Relaxed structures: CdTe

In CdTe, every Te atom was replaced by S or Se. Each began in the structure of CdTe, and the atoms and the lattice relaxed within its symmetry.

CdTe (P63mc), relaxed in PBEsol+D3(BJ) (SIESTA):
{"group": "P6_3mc", "cell": {"a": 4.519, "c": 7.363}, "sites": [["Cd", "2b", "1/3", "2/3", 0.0005], ["Te", "2b", "1/3", "2/3", 0.6245]]}
